Crystal record: Sn5Pb3S2Se2Te4 (I4mm)

Sn5Pb3S2Se2Te4 was derived from Ge4SSeTe2 (P4/mmm; itself made from GeSe by substitution) by replacing Ge by Pb, then rearranging the S and Te atoms into a pattern of space group P4mm, then replacing 62.5% of the Pb by Sn in an ordered pattern.

Structure relaxed by PBEsol in the program VASP. Relaxed separately: the machine-learned potential PET-OMat-S.

Computing times, on virtual CPUs of a shared Intel Xeon server
Method | k-points | One run
PBEsol (VASP) | 4×4×4 | 3.8 min on 2 CPUs
r2SCAN (VASP) | 4×4×4 | 3.5 min on 4 CPUs
rMS-RPBEl (VASP) | 4×4×4 | 4.1 min on 4 CPUs
PBE0 (VASP) | 2×2×2 | 2 min on 16 CPUs
HSE06 (VASP) | 2×2×2 | 2.2 min on 16 CPUs
PET-OMat-S | n/a | under 1 s on 1 CPU
One run is the wall time to compute the 16-atom cell from scratch, at fixed geometry with those k-points, plus any analysis of its bands, orbitals and charges, which differs between methods.

A machine-learned potential finds that this structure, once disturbed, distorts and gains at least 6 meV per atom. The formation energy's elemental references include the S8 molecule.

The crystal is tetragonal, I4mm (No. 107), with a = 6.154 Å, c = 24.535 Å. Its sites are Te 2a (0, 0, 0.4973), 2a (0, 0, 0.0008), 4b (0, 1/2, 0.3717); Sn 4b (0, 1/2, 0.0122), 4b (0, 1/2, 0.2478), 2a (0, 0, 0.3691); Pb 2a (0, 0, 0.1288), 2a (0, 0, 0.6270), 2a (0, 0, 0.8704); Se 2a (0, 0, 0.2509), 2a (0, 0, 0.7478); S 4b (0, 1/2, 0.1223).

Property | PBEsol | PET-OMat-S
Formation energy (eV/atom) | −0.368 | −0.382
Volume per atom (Å³) | 29.04 | 30.90

It has no band gap in PBEsol.

At 0 K, PET-OMat-S finds it unstable, with imaginary vibration at the zone centre (down to 60i cm⁻¹).